Relaxed structures: GeSiO4

Shear strain was applied to GeSiO4 between [001] and [100]. The strain is the decrease of the right angle between them, in hundredths of a radian. Indices refer to the conventional cell of the ordered crystal (Cmmm). On the tetragonal axes of the simpler crystal in which Si and Ge aren't told apart, [001] is of the type <001> and [100] is of the type <110>. Only the atoms relaxed in the strained cells.

GeSiO4 (Cmmm), +1.12% shear strain between [001] and [100], relaxed in PBEsol:
{"group": "C2/m", "cell": {"a": 6.064, "b": 6.13, "c": 2.782, "beta": 90.64}, "sites": [["Ge", "2d", 0, 0.5, 0.5], ["O", "4h", 0, 0.1858, 0.5], ["O", "4i", 0.2032, 0.5, 0.0009], ["Si", "2a", 0, 0, 0]]}

GeSiO4 (Cmmm), +2.25% shear strain between [001] and [100], relaxed in PBEsol:
{"group": "C2/m", "cell": {"a": 6.064, "b": 6.13, "c": 2.782, "beta": 91.29}, "sites": [["Ge", "2d", 0, 0.5, 0.5], ["O", "4h", 0, 0.1858, 0.5], ["O", "4i", 0.2032, 0.5, 0.0018], ["Si", "2a", 0, 0, 0]]}

GeSiO4 (Cmmm), +3.38% shear strain between [001] and [100], relaxed in PBEsol:
{"group": "C2/m", "cell": {"a": 6.065, "b": 6.13, "c": 2.782, "beta": 91.94}, "sites": [["Ge", "2d", 0, 0.5, 0.5], ["O", "4h", 0, 0.1858, 0.5], ["O", "4i", 0.2033, 0.5, 0.0027], ["Si", "2a", 0, 0, 0]]}
